Relaxed structures: CeCo3B2

In CeCo3B2, every Co atom was replaced by Mn, Fe, Ni or Cu. Each began in the structure of CeCo3B2, and the atoms and the lattice relaxed within its symmetry.

CeCo3B2 (P6/mmm), relaxed in PBEsol (VASP):
{"group": "P6/mmm", "cell": {"a": 4.964, "c": 2.995}, "sites": [["B", "2c", "1/3", "2/3", 0], ["Ce", "1a", 0, 0, 0], ["Co", "3g", 0, 0.5, 0.5]]}

CeCo3B2 (P6/mmm), relaxed in SOGGA (VASP):
{"group": "P6/mmm", "cell": {"a": 4.947, "c": 2.989}, "sites": [["B", "2c", "1/3", "2/3", 0], ["Ce", "1a", 0, 0, 0], ["Co", "3g", 0, 0.5, 0.5]]}

CeCo3B2 (P6/mmm), relaxed in r2SCAN (GPAW):
{"group": "P6/mmm", "cell": {"a": 5.026, "c": 2.992}, "sites": [["B", "2c", "1/3", "2/3", 0], ["Ce", "1a", 0, 0, 0], ["Co", "3g", 0, 0.5, 0.5]]}

CeMn3B2 (P6/mmm), spin-polarized, relaxed in SOGGA (VASP):
{"group": "P6/mmm", "cell": {"a": 5.17, "c": 2.933}, "sites": [["B", "2c", "1/3", "2/3", 0], ["Ce", "1a", 0, 0, 0], ["Mn", "3g", 0, 0.5, 0.5]]}

CeMn3B2 (P6/mmm), spin-polarized, relaxed in r2SCAN (GPAW) (doubtful):
{"group": "P6/mmm", "cell": {"a": 5.263, "c": 3.103}, "sites": [["B", "2c", "1/3", "2/3", 0], ["Ce", "1a", 0, 0, 0], ["Mn", "3g", 0, 0.5, 0.5]]}

CeFe3B2 (P6/mmm), spin-polarized, relaxed in SOGGA (VASP):
{"group": "P6/mmm", "cell": {"a": 5.091, "c": 2.84}, "sites": [["B", "2c", "1/3", "2/3", 0], ["Ce", "1a", 0, 0, 0], ["Fe", "3g", 0, 0.5, 0.5]]}

CeFe3B2 (P6/mmm), spin-polarized, relaxed in r2SCAN (GPAW) (doubtful):
{"group": "P6/mmm", "cell": {"a": 5.058, "c": 3.113}, "sites": [["B", "2c", "1/3", "2/3", 0], ["Ce", "1a", 0, 0, 0], ["Fe", "3g", 0, 0.5, 0.5]]}

CeNi3B2 (P6/mmm), unstable to distortion according to a learned potential, relaxed in SOGGA (VASP):
{"group": "P6/mmm", "cell": {"a": 5.083, "c": 2.945}, "sites": [["B", "2c", "1/3", "2/3", 0], ["Ce", "1a", 0, 0, 0], ["Ni", "3g", 0, 0.5, 0.5]]}

CeNi3B2 (P6/mmm), unstable to distortion according to a learned potential, relaxed in r2SCAN (GPAW):
{"group": "P6/mmm", "cell": {"a": 5.147, "c": 2.96}, "sites": [["B", "2c", "1/3", "2/3", 0], ["Ce", "1a", 0, 0, 0], ["Ni", "3g", 0, 0.5, 0.5]]}

CeCu3B2 (P6/mmm), relaxed in SOGGA (VASP):
{"group": "P6/mmm", "cell": {"a": 5.354, "c": 2.844}, "sites": [["B", "2c", "1/3", "2/3", 0], ["Ce", "1a", 0, 0, 0], ["Cu", "3g", 0, 0.5, 0.5]]}

CeCu3B2 (P6/mmm), relaxed in r2SCAN (GPAW):
{"group": "P6/mmm", "cell": {"a": 5.425, "c": 2.865}, "sites": [["B", "2c", "1/3", "2/3", 0], ["Ce", "1a", 0, 0, 0], ["Cu", "3g", 0, 0.5, 0.5]]}
